Cubic TaNb3Fe12 from first principles

This crystal was derived from VCo3 (Pm-3m) by replacing Co by Fe, then replacing V by Nb, then replacing 25% of the Nb by Ta in an ordered pattern.

Structure relaxed by PBEsol in the program VASP. Relaxed separately: the machine-learned potential SevenNet-0.

Computing times, on virtual CPUs of a shared Intel Xeon server
Method | k-points | One run
PBEsol (VASP) | 6×6×6 | not given
OFR2 (VASP) | 6×6×6 | not given
SevenNet-0 | n/a | under 1 s on 1 CPU
PBEsol+DMFT (w2dynamics) | 8×8×8 | 14 min on 8 CPUs
One run is the wall time to compute the 16-atom cell from scratch, at fixed geometry with those k-points, plus any analysis of its bands, orbitals and charges, which differs between methods. DMFT's k-points and times are for primitive cells, which can have fewer atoms, and one run covers its bands and all the iterations of its loop.

The orbital moments come from the runs for the magnetic anisotropy, which add spin-orbit coupling to each method's collinear density on a finer k-mesh than the one listed (in the first method, 9×9×9), with the spins along a cube axis. The element is Fe. Such a moment is a mean over its atoms, is positive along an atom's spin, and counts only what lies near the atom, in a way that differs between programs. In tests, PBEsol's were about right for Ni, but 25 to 40% below the measured ones for Fe and Co. The spins were started parallel, and another order may lie lower.

Method | Formation energy (eV/atom) | Spin moment per atom (μB) | Volume per atom (Å³) | Orbital moment of the most magnetic element (μB)
PBEsol | −0.039 | 0.70 | 11.88 | 0.043
SevenNet-0 | −0.061 | n/a | 12.97 | n/a

It has no band gap in PBEsol, and the states at the Fermi level are mainly Fe d. Dynamical mean-field theory (PBEsol+DMFT in w2dynamics; U = 6.6 eV and J = 0.82 eV on Fe d; U = 3 eV and J = 0.48 eV on Nb d) describes the paramagnet at 600 K. Such results depend on U and J. The paramagnet is a metal whose quasiparticles are damped, so its mass enhancement is rough. It has a mass enhancement of 2.1 and unscreened d moments of up to 0.8 μB.

At 0 K, SevenNet-0 finds no imaginary vibration at the zone centre.

The crystal is cubic (Im-3m). Its primitive cell in POSCAR format:
TaNb3Fe12
1.0
3.6223 3.6223 3.6223
-3.6223 3.6223 -3.6223
-3.6223 -3.6223 3.6223
Ta Nb Fe
1 3 12
Direct
0 0 0
0 0.5 0.5
0.5 0 0.5
0.5 0.5 0
0.5003 0.2501 0.2501
0.4997 0.7499 0.7499
0 0.2501 0.7499
0 0.7499 0.2501
0.2501 0.7499 0
0.2501 0.2501 0.5003
0.7499 0.7499 0.4997
0.7499 0.2501 0
0.2501 0 0.7499
0.2501 0.5003 0.2501
0.7499 0 0.2501
0.7499 0.4997 0.7499